ZrW2MoN2 (P4mm)

ZrW2MoN2 was modelled from ZrTa2MoN2 (P4mm; itself made from TaMoN by substitution) by replacing Ta by W.

Method
Structure relaxed by PBEsol in our DFT code. Relaxed separately: the machine-learned potential SevenNet-0.

Computing times, on virtual CPUs of a shared Intel Xeon (Granite Rapids) server
Method | k-points | One run
PBEsol (our DFT code) | 13×13×5 | 49 s on 1 CPU
r2SCAN (VASP) | 13×13×5 | not given
SevenNet-0 | n/a | under 1 s on 1 CPU
One run is the wall time to compute the 6-atom cell from scratch, at fixed geometry with those k-points, plus any analysis of its bands, orbitals and charges, which differs between methods.

The plasma energy is the unscreened one, from the bands' slopes on the Fermi surface, which was sampled on a fine grid of its own, and not on the k-mesh. It is not the plasmon's energy, which is shifted by transitions between bands. Among metals that have been measured, Drude fits to optical data mostly come within 10% of such values for simple and noble metals. They are up to about 40% lower for transition metals and their compounds, and lower still for strongly correlated ones. The mean over directions is a root mean square, and can be far from the value in any one direction: here the values in the basal plane and along c differ by a factor of up to 2.1. Spin-orbit coupling can matter with W: in tests on metals with 5d elements, it lowered the plasma energy by 5% typically and 17% at most. The product ρλ of resistivity and mean free path follows from the Fermi surface alone, which was sampled on a fine grid of its own, and not on the k-mesh. It assumes one mean free path λ for all electrons, and gives neither ρ nor λ by itself. The smaller it is, the less resistivity a thin film's or wire's surfaces add. As a guide to real films it is rough: among metals that have been measured, fits to resistivity against thickness match it for some, and are larger for most, at times tenfold. The mean over directions is a harmonic one, and can be far from the value in any one direction: here the values in the basal plane and along c differ by a factor of up to 2.8. Spin-orbit coupling can matter with W: in tests on W and Pt, it raised ρλ by 10 to 25%.

Structure
The crystal is tetragonal (P4mm). Its primitive cell in POSCAR format:
ZrW2MoN2
1.0
3.0202 0 0
0 3.0202 0
0 0 8.3258
N Zr Mo W
2 1 1 2
Direct
0 0 0.3954
0.5 0.5 0.6159
0 0 0.1104
0.5 0.5 0.8698
0 0 0.6591
0.5 0.5 0.3494

Properties
Method | Formation energy (eV/atom) | Volume per atom (Å³) | Drude plasma energy (mean over directions), in eV | Resistivity times mean free path, ρλ (mean over directions), in 10⁻¹⁶ Ω m²
PBEsol | −0.249 | 12.66 | 3.10 | 14.5
SevenNet-0 | −0.197 | 13.46 | n/a | n/a

It has no band gap in PBEsol, and the states at the Fermi level are mainly W d and Mo d. r2SCAN in the program VASP disagrees on the resistivity times mean free path, ρλ (mean over directions), giving 18.9 × 10⁻¹⁶ Ω m².

Stability
At 0 K, SevenNet-0 finds it unstable, with imaginary vibration at the zone centre (down to 35i cm⁻¹).